Computed properties of CoIn2S4 (I-4)

CoIn2S4 was derived from FeIn2S4 (I-4) by replacing Fe by Co.

Method
Structure relaxed by PBEsol in the program GPAW. Also run on that structure: the hybrid HSE06 (VASP) and r2SCAN (VASP). Relaxed separately: the machine-learned potential MACE-MPA-0.

Computing times, on virtual CPUs of a shared Intel Xeon server
Method | k-points | One run
PBEsol (GPAW) | 10×10×10 | 6.9 min on 8 CPUs
r2SCAN (VASP) | 10×10×10 | not given
v2-sregTM (VASP) | 10×10×10 | not given
HSE06 (VASP) | 5×5×5 | not given
MACE-MPA-0 | n/a | under 1 s on 1 CPU
PBEsol+DMFT (w2dynamics) | 8×8×8 | not given
One run is the wall time to compute the 7-atom cell from scratch, at fixed geometry with those k-points, plus any analysis of its bands, orbitals and charges, which differs between methods. DMFT's k-points and times are for primitive cells, which can have fewer atoms, and one run covers its bands and all the iterations of its loop.

The formation energy's elemental references include the S8 molecule. The spins were started parallel, and another order may lie lower.

Properties
Property | Method and value
Band gap (eV) | PBEsol gives 0.30, HSE06 gives 2.37, r2SCAN gives 1.26
Formation energy (eV/atom) | PBEsol gives −0.434, MACE-MPA-0 gives −0.408
Spin moment per atom (μB) | PBEsol gives 0.43, HSE06 gives 0.43, r2SCAN gives 0.43
Volume per atom (Å³) | PBEsol gives 22.81, MACE-MPA-0 gives 24.58
Bulk modulus (GPa) | MACE-MPA-0 gives 27
Harmonic-mean electron mass (m_e) | PBEsol gives 0.856

In PBEsol the valence edge is mainly Co d; the conduction edge is mainly Co d. Dynamical mean-field theory (PBEsol+DMFT in w2dynamics; U = 7.3 eV and J = 0.88 eV on Co d; a static U of 3 eV on S p) describes the paramagnet at 600 K. Such results depend on U and J, and a gap is typically 0.6 eV off. The paramagnet is an insulator, whose states are 55% Co d just below the gap and 36% just above. It has a gap of about 1.5 eV and unscreened d moments of up to 2.7 μB.

Experiment
A sample of this composition has been made, with a cell that fits Fd-3m (quoted by Brik et al., 2014).

Stability
At 0 K, MACE-MPA-0 finds no imaginary vibration in a supercell of 56 atoms.

Structure
data_CoIn2S4
_symmetry_space_group_name_H-M 'I-4'
_symmetry_Int_Tables_number 82
_cell_length_a 5.381
_cell_length_b 5.381
_cell_length_c 11.03
_cell_angle_alpha 90
_cell_angle_beta 90
_cell_angle_gamma 90
loop_
_atom_site_label
_atom_site_fract_x
_atom_site_fract_y
_atom_site_fract_z
S1 0.2092 0.2507 0.1255
Co1 0 0 0
In1 0 0 0.5
In2 0.5 0 0.25

In has 4 S at 2.48 Å; Co has 4 S at 2.24 Å.